Crystal record: Ga3BN2Sb2 (Pm)

Ga3BN2Sb2 was built from Ga3BN2As2 (Pm; itself made from GaN by substitution) by replacing As by Sb.

Structure relaxed by PBEsol in our DFT code.

Computing times, on virtual CPUs of a shared Intel Xeon server
Method | k-points | One run
PBEsol (our DFT code) | 8×13×5 | 2.2 min on 6 CPUs
r2SCAN (our DFT code) | 8×13×5 | 4.1 min on 2 CPUs
TM (VASP) | 8×13×5 | not given
HISS (our DFT code) | 4×8×3 | 5.8 min on 6 CPUs
HSE06 (VASP) | 4×8×3 | not given
One run is the wall time to compute the 8-atom cell from scratch, at fixed geometry with those k-points, plus any analysis of its bands, orbitals and charges, which differs between methods.

A machine-learned potential finds that this structure, once disturbed, distorts and gains at least 14 meV per atom. The density of states is a broadened average over interpolated bands, and can be 20% or more from the value at the Fermi level itself.

The crystal is monoclinic (Pm). Its primitive cell in fractional coordinates:
a, b, c = 5.121, 2.818, 9.183 Å; α, β, γ = 90°, 85.51°, 90°
B 0.9546 0 0.2563
N 0.0896 0.5 0.2397
N 0.6667 0 0.2866
Ga 0.4778 0.5 0.2
Ga 0.0479 0.5 0.9867
Ga 0.6099 0 0.51
Sb 0.559 0.5 0.9009
Sb 0.0945 0 0.6197

Formation energy (eV/atom): PBEsol gives −0.138
Volume per atom (Å³): PBEsol gives 16.51
Density of states at E_F (states/eV per atom): PBEsol gives 0.22

It has no band gap in PBEsol, and the states at the Fermi level are mainly Sb p and Ga p. The machine-learned potential PET-OMAD-S has no result, as it relaxes the parent to another structure.